Computed properties of Sr2Au4ZnAl3 (P-4m2)

The starting structure is a calculated one from the Alexandria database (agm004534727).

How was it computed?
Structure relaxed by r2SCAN in our DFT code. Relaxed separately: PBEsol (our DFT code), the machine-learned potential PET-OMat-S and the hybrid HSE06 (our DFT code).

Computing times, on virtual CPUs of a shared AMD EPYC server
Method | k-points | One run
r2SCAN (our DFT code) | 7×7×3 | 72 s on 1 CPU
r2SCAN (VASP) | 7×7×3 | not given
PBEsol (our DFT code) | 7×7×3 | 49 s on 1 CPU
MGGAC (VASP) | 7×7×3 | not given
r2SCAN+SOC (our DFT code) | 7×7×3 | 90 s on 2 CPUs
HSE06 (our DFT code) | 7×7×3 | 1.8 min on 6 CPUs
PET-OMat-S | n/a | under 1 s on 1 CPU
One run is the wall time to compute the 10-atom cell from scratch, at fixed geometry with those k-points, plus any analysis of its bands, orbitals and charges, which differs between methods.

HSE06 tends to make a metal's bands too wide and its moments too large, so a GGA is often nearer to measurement. The density of states is a broadened average over interpolated bands, and can be 20% or more from the value at the Fermi level itself. The k-mesh alone can make changes of about 3% in the density of states, so its trend here is hardly resolved.

Where are the atoms?
{"space_group": "P-4m2 (No. 115)", "abc_angstrom": [4.554, 4.554, 10.269], "angles": [90, 90, 90], "sites": [["Al", "1d", 0, 0, 0.5], ["Al", "2g", 0.5, 0, 0.1228], ["Zn", "1c", 0.5, 0.5, 0.5], ["Sr", "2g", 0, 0.5, 0.251], ["Au", "1a", 0, 0, 0], ["Au", "1b", 0.5, 0.5, 0], ["Au", "2g", 0.5, 0, 0.3714]]}

What does the calculation predict?
Property | r2SCAN | PBEsol | PET-OMat-S | HSE06
Formation energy (eV/atom) | −0.657 | −0.613 | −0.622 | −0.598
Bulk modulus (GPa) | n/a | 79 | 69 | n/a
Density of states within 0.4 eV of E_F (states/eV per atom) | 0.47 | 0.50 | n/a | 0.40
Shear modulus (GPa) | n/a | 16 | 16 | n/a

What is known of its stability?
At 0 K, PBEsol finds no imaginary vibration at the zone centre.